Relaxed structures: SiC

In SiC, one C atom in 24 (site 3 of 3) was replaced by O, Ge or Sn. All runs used one cell of 48 atoms, in which the atoms and the lattice relaxed.

SiC (P63mc), relaxed in r2SCAN+D3(BJ):
{"group": "P6_3mc", "cell": {"a": 3.069, "c": 15.057}, "sites": [["C", "2a", 0, 0, 0.3744], ["C", "2b", "1/3", "2/3", 0.0415], ["C", "2b", "1/3", "2/3", 0.708], ["Si", "2a", 0, 0, 0.4997], ["Si", "2b", "1/3", "2/3", 0.1665], ["Si", "2b", "1/3", "2/3", 0.833]]}

O substituting for C (site 3 of 3) in SiC (P63mc), 1 in 24, relaxed in r2SCAN (doubtful: the cell, or its vacuum, may be too small for this result):
{"group": "P3m1", "cell": {"a": 6.17, "c": 15.119}, "sites": [["C", "1a", 0, 0, 0.0422], ["C", "1b", "1/3", "2/3", 0.3741], ["C", "1b", "1/3", "2/3", 0.8746], ["C", "1c", "2/3", "1/3", 0.2077], ["C", "1c", "2/3", "1/3", 0.5424], ["C", "3d", 0.1647, 0.3295, 0.5394], ["C", "3d", 0.1667, 0.3334, 0.2079], ["C", "3d", 0.3306, 0.1653, 0.8744], ["C", "3d", 0.3338, 0.1669, 0.3741], ["C", "3d", 0.5001, 0.0002, 0.0413], ["C", "3d", 0.5053, 0.0105, 0.7118], ["O", "1a", 0, 0, 0.7179], ["Si", "1a", 0, 0, 0.1669], ["Si", "1a", 0, 0, 0.831], ["Si", "1b", "1/3", "2/3", 0.5008], ["Si", "1b", "1/3", "2/3", 0], ["Si", "1c", "2/3", "1/3", 0.3326], ["Si", "1c", "2/3", "1/3", 0.6678], ["Si", "3d", 0, 0.5, 0.1665], ["Si", "3d", 0.1671, 0.3342, 0.333], ["Si", "3d", 0.198, 0.396, 0.6599], ["Si", "3d", 0.332, 0.166, 0], ["Si", "3d", 0.333, 0.1665, 0.4992], ["Si", "3d", 0.5008, 0.0017, 0.8348]]}

O substituting for C (site 3 of 3) in SiC (P63mc), 1 in 24, relaxed in PBEsol (doubtful: the cell, or its vacuum, may be too small for this result):
{"group": "P3m1", "cell": {"a": 6.169, "c": 15.119}, "sites": [["C", "1a", 0, 0, 0.0423], ["C", "1b", "1/3", "2/3", 0.3742], ["C", "1b", "1/3", "2/3", 0.8746], ["C", "1c", "2/3", "1/3", 0.2076], ["C", "1c", "2/3", "1/3", 0.5424], ["C", "3d", 0.1649, 0.3298, 0.5396], ["C", "3d", 0.1667, 0.3335, 0.2078], ["C", "3d", 0.3304, 0.1652, 0.8743], ["C", "3d", 0.3338, 0.1669, 0.374], ["C", "3d", 0.5001, 0.0003, 0.0412], ["C", "3d", 0.5049, 0.0099, 0.7118], ["O", "1a", 0, 0, 0.7165], ["Si", "1a", 0, 0, 0.1669], ["Si", "1a", 0, 0, 0.8312], ["Si", "1b", "1/3", "2/3", 0.5008], ["Si", "1b", "1/3", "2/3", 0.9999], ["Si", "1c", "2/3", "1/3", 0.3325], ["Si", "1c", "2/3", "1/3", 0.6677], ["Si", "3d", 0, 0.5, 0.1665], ["Si", "3d", 0.1672, 0.3343, 0.333], ["Si", "3d", 0.1953, 0.3906, 0.6606], ["Si", "3d", 0.3318, 0.1659, 0], ["Si", "3d", 0.3331, 0.1665, 0.4992], ["Si", "3d", 0.5008, 0.0017, 0.8348]]}

O substituting for C (site 3 of 3) in SiC (P63mc), 1 in 24, relaxed in r2SCAN+D3(BJ) (doubtful: the cell, or its vacuum, may be too small for this result):
{"group": "P3m1", "cell": {"a": 6.149, "c": 15.069}, "sites": [["C", "1a", 0, 0, 0.0422], ["C", "1b", "1/3", "2/3", 0.3743], ["C", "1b", "1/3", "2/3", 0.8746], ["C", "1c", "2/3", "1/3", 0.2077], ["C", "1c", "2/3", "1/3", 0.5424], ["C", "3d", 0.1646, 0.3292, 0.5395], ["C", "3d", 0.1667, 0.3334, 0.2079], ["C", "3d", 0.3305, 0.1653, 0.8744], ["C", "3d", 0.3338, 0.1669, 0.374], ["C", "3d", 0.5001, 0.0002, 0.0413], ["C", "3d", 0.5053, 0.0106, 0.7119], ["O", "1a", 0, 0, 0.7173], ["Si", "1a", 0, 0, 0.1669], ["Si", "1a", 0, 0, 0.8309], ["Si", "1b", "1/3", "2/3", 0.501], ["Si", "1b", "1/3", "2/3", 0], ["Si", "1c", "2/3", "1/3", 0.3326], ["Si", "1c", "2/3", "1/3", 0.6677], ["Si", "3d", 0, 0.5, 0.1665], ["Si", "3d", 0.1672, 0.3343, 0.333], ["Si", "3d", 0.1976, 0.3953, 0.66], ["Si", "3d", 0.3319, 0.1659, 0], ["Si", "3d", 0.333, 0.1665, 0.4992], ["Si", "3d", 0.5008, 0.0017, 0.8348]]}

Ge substituting for C (site 3 of 3) in SiC (P63mc), 1 in 24, relaxed in r2SCAN:
{"group": "P3m1", "cell": {"a": 6.227, "c": 15.286}, "sites": [["C", "1a", 0, 0, 0.0422], ["C", "1b", "1/3", "2/3", 0.3689], ["C", "1b", "1/3", "2/3", 0.8755], ["C", "1c", "2/3", "1/3", 0.2083], ["C", "1c", "2/3", "1/3", 0.5405], ["C", "3d", 0.0014, 0.5007, 0.0444], ["C", "3d", 0.166, 0.3319, 0.208], ["C", "3d", 0.1703, 0.3407, 0.5357], ["C", "3d", 0.3336, 0.1668, 0.3731], ["C", "3d", 0.3408, 0.1704, 0.8799], ["C", "3d", 0.5, 0.0001, 0.7075], ["Ge", "1a", 0, 0, 0.7111], ["Si", "1a", 0, 0, 0.1665], ["Si", "1a", 0, 0, 0.8532], ["Si", "1b", "1/3", "2/3", 0.0016], ["Si", "1b", "1/3", "2/3", 0.4912], ["Si", "1c", "2/3", "1/3", 0.3324], ["Si", "1c", "2/3", "1/3", 0.6655], ["Si", "3d", 0.0006, 0.5003, 0.8339], ["Si", "3d", 0.0007, 0.5004, 0.1679], ["Si", "3d", 0.1661, 0.3321, 0.3315], ["Si", "3d", 0.1834, 0.3669, 0.6593], ["Si", "3d", 0.3341, 0.167, 0.4979], ["Si", "3d", 0.3383, 0.1691, 0.0035]]}

Ge substituting for C (site 3 of 3) in SiC (P63mc), 1 in 24, relaxed in PBEsol:
{"group": "P3m1", "cell": {"a": 6.226, "c": 15.282}, "sites": [["C", "1a", 0, 0, 0.0418], ["C", "1b", "1/3", "2/3", 0.3685], ["C", "1b", "1/3", "2/3", 0.8754], ["C", "1c", "2/3", "1/3", 0.2083], ["C", "1c", "2/3", "1/3", 0.5406], ["C", "3d", 0.0017, 0.5008, 0.0445], ["C", "3d", 0.1659, 0.3317, 0.2079], ["C", "3d", 0.1703, 0.3407, 0.5355], ["C", "3d", 0.3336, 0.1668, 0.3732], ["C", "3d", 0.3415, 0.1707, 0.8799], ["C", "3d", 0.5002, 0.0004, 0.7077], ["Ge", "1a", 0, 0, 0.7116], ["Si", "1a", 0, 0, 0.1663], ["Si", "1a", 0, 0, 0.8542], ["Si", "1b", "1/3", "2/3", 0.0015], ["Si", "1b", "1/3", "2/3", 0.4909], ["Si", "1c", "2/3", "1/3", 0.3324], ["Si", "1c", "2/3", "1/3", 0.6656], ["Si", "3d", 0.0006, 0.5003, 0.8338], ["Si", "3d", 0.0008, 0.5004, 0.168], ["Si", "3d", 0.1659, 0.3319, 0.3315], ["Si", "3d", 0.1839, 0.3677, 0.659], ["Si", "3d", 0.3341, 0.1671, 0.498], ["Si", "3d", 0.3386, 0.1693, 0.0036]]}

Ge substituting for C (site 3 of 3) in SiC (P63mc), 1 in 24, relaxed in r2SCAN+D3(BJ):
{"group": "P3m1", "cell": {"a": 6.207, "c": 15.235}, "sites": [["C", "1a", 0, 0, 0.0421], ["C", "1b", "1/3", "2/3", 0.3688], ["C", "1b", "1/3", "2/3", 0.8755], ["C", "1c", "2/3", "1/3", 0.2083], ["C", "1c", "2/3", "1/3", 0.5406], ["C", "3d", 0.0015, 0.5008, 0.0444], ["C", "3d", 0.1659, 0.3319, 0.2079], ["C", "3d", 0.1703, 0.3406, 0.5356], ["C", "3d", 0.3336, 0.1668, 0.3732], ["C", "3d", 0.341, 0.1705, 0.8799], ["C", "3d", 0.5001, 0.0002, 0.7076], ["Ge", "1a", 0, 0, 0.7112], ["Si", "1a", 0, 0, 0.1665], ["Si", "1a", 0, 0, 0.8534], ["Si", "1b", "1/3", "2/3", 0.0015], ["Si", "1b", "1/3", "2/3", 0.4912], ["Si", "1c", "2/3", "1/3", 0.3324], ["Si", "1c", "2/3", "1/3", 0.6655], ["Si", "3d", 0.0006, 0.5003, 0.8339], ["Si", "3d", 0.0007, 0.5004, 0.1679], ["Si", "3d", 0.166, 0.3321, 0.3315], ["Si", "3d", 0.1835, 0.3671, 0.6592], ["Si", "3d", 0.334, 0.167, 0.498], ["Si", "3d", 0.3383, 0.1692, 0.0035]]}

Sn substituting for C (site 3 of 3) in SiC (P63mc), 1 in 24, relaxed in r2SCAN (doubtful: the cell, or its vacuum, may be too small for this result):
{"group": "P3m1", "cell": {"a": 6.223, "c": 15.454}, "sites": [["C", "1a", 0, 0, 0.0442], ["C", "1b", "1/3", "2/3", 0.3667], ["C", "1b", "1/3", "2/3", 0.8772], ["C", "1c", "2/3", "1/3", 0.2081], ["C", "1c", "2/3", "1/3", 0.5408], ["C", "3d", 0.002, 0.501, 0.0463], ["C", "3d", 0.1658, 0.3316, 0.2082], ["C", "3d", 0.1696, 0.3392, 0.5308], ["C", "3d", 0.3347, 0.1673, 0.3718], ["C", "3d", 0.3417, 0.1708, 0.8839], ["C", "3d", 0.5054, 0.0108, 0.712], ["Si", "1a", 0, 0, 0.1673], ["Si", "1a", 0, 0, 0.8597], ["Si", "1b", "1/3", "2/3", 0.0032], ["Si", "1b", "1/3", "2/3", 0.4873], ["Si", "1c", "2/3", "1/3", 0.331], ["Si", "1c", "2/3", "1/3", 0.6666], ["Si", "3d", 0.0011, 0.5006, 0.1686], ["Si", "3d", 0.166, 0.3321, 0.3306], ["Si", "3d", 0.2056, 0.4112, 0.6508], ["Si", "3d", 0.3342, 0.1671, 0.4955], ["Si", "3d", 0.3388, 0.1694, 0.0061], ["Si", "3d", 0.5006, 0.0013, 0.8371], ["Sn", "1a", 0, 0, 0.7081]]}

Sn substituting for C (site 3 of 3) in SiC (P63mc), 1 in 24, relaxed in PBEsol (doubtful: the cell, or its vacuum, may be too small for this result):
{"group": "P3m1", "cell": {"a": 6.221, "c": 15.447}, "sites": [["C", "1a", 0, 0, 0.0437], ["C", "1b", "1/3", "2/3", 0.3665], ["C", "1b", "1/3", "2/3", 0.8771], ["C", "1c", "2/3", "1/3", 0.2081], ["C", "1c", "2/3", "1/3", 0.5408], ["C", "3d", 0.0024, 0.5012, 0.0463], ["C", "3d", 0.1657, 0.3314, 0.2083], ["C", "3d", 0.1695, 0.339, 0.5307], ["C", "3d", 0.3348, 0.1674, 0.3719], ["C", "3d", 0.3424, 0.1712, 0.8839], ["C", "3d", 0.5051, 0.0102, 0.7118], ["Si", "1a", 0, 0, 0.1671], ["Si", "1a", 0, 0, 0.861], ["Si", "1b", "1/3", "2/3", 0.0029], ["Si", "1b", "1/3", "2/3", 0.4872], ["Si", "1c", "2/3", "1/3", 0.3309], ["Si", "1c", "2/3", "1/3", 0.6664], ["Si", "3d", 0.0013, 0.5006, 0.1687], ["Si", "3d", 0.1659, 0.3318, 0.3306], ["Si", "3d", 0.205, 0.41, 0.6506], ["Si", "3d", 0.3344, 0.1672, 0.4956], ["Si", "3d", 0.3393, 0.1696, 0.0062], ["Si", "3d", 0.5006, 0.0013, 0.8368], ["Sn", "1a", 0, 0, 0.7091]]}

Sn substituting for C (site 3 of 3) in SiC (P63mc), 1 in 24, relaxed in r2SCAN+D3(BJ) (doubtful: the cell, or its vacuum, may be too small for this result):
{"group": "P3m1", "cell": {"a": 6.202, "c": 15.402}, "sites": [["C", "1a", 0, 0, 0.0441], ["C", "1b", "1/3", "2/3", 0.3666], ["C", "1b", "1/3", "2/3", 0.8772], ["C", "1c", "2/3", "1/3", 0.2081], ["C", "1c", "2/3", "1/3", 0.5408], ["C", "3d", 0.0021, 0.5011, 0.0463], ["C", "3d", 0.1658, 0.3316, 0.2082], ["C", "3d", 0.1695, 0.3391, 0.5307], ["C", "3d", 0.3347, 0.1674, 0.3718], ["C", "3d", 0.3418, 0.1709, 0.8839], ["C", "3d", 0.5054, 0.0108, 0.712], ["Si", "1a", 0, 0, 0.1673], ["Si", "1a", 0, 0, 0.86], ["Si", "1b", "1/3", "2/3", 0.0031], ["Si", "1b", "1/3", "2/3", 0.4873], ["Si", "1c", "2/3", "1/3", 0.3309], ["Si", "1c", "2/3", "1/3", 0.6665], ["Si", "3d", 0.0012, 0.5006, 0.1686], ["Si", "3d", 0.166, 0.332, 0.3306], ["Si", "3d", 0.2055, 0.4111, 0.6507], ["Si", "3d", 0.3343, 0.1671, 0.4955], ["Si", "3d", 0.3389, 0.1694, 0.0061], ["Si", "3d", 0.5006, 0.0013, 0.837], ["Sn", "1a", 0, 0, 0.7082]]}
